Relaxed structures: MoSeTe

Sheets with different numbers of (0001) layers were taken from layered MoSeTe, stacked as in the bulk. Indices refer to the conventional cell of the ordered crystal (P-3m1). Each sheet stands free in vacuum, and its atoms and in-plane lattice relaxed.

A sheet of MoSeTe (P-3m1), 5 layers, relaxed in PBE+D3(BJ) (VASP):
15
Lattice="3.3868 0 0 -1.6934 2.9331 0 0 0 42.947" pbc="T T F"
Se 0 1.955 6.471
Mo 1.693 0.978 8.096
Te 0 1.955 9.973
Te 1.693 0.978 13.231
Mo 0 1.955 15.105
Se 1.693 0.978 16.729
Se 0 1.955 19.727
Mo 1.693 0.978 21.35
Te 0 1.955 23.225
Te 1.693 0.978 26.479
Mo 0 1.955 28.354
Se 1.693 0.978 29.977
Se 0 1.955 32.975
Mo 1.693 0.978 34.6
Te 0 1.955 36.474
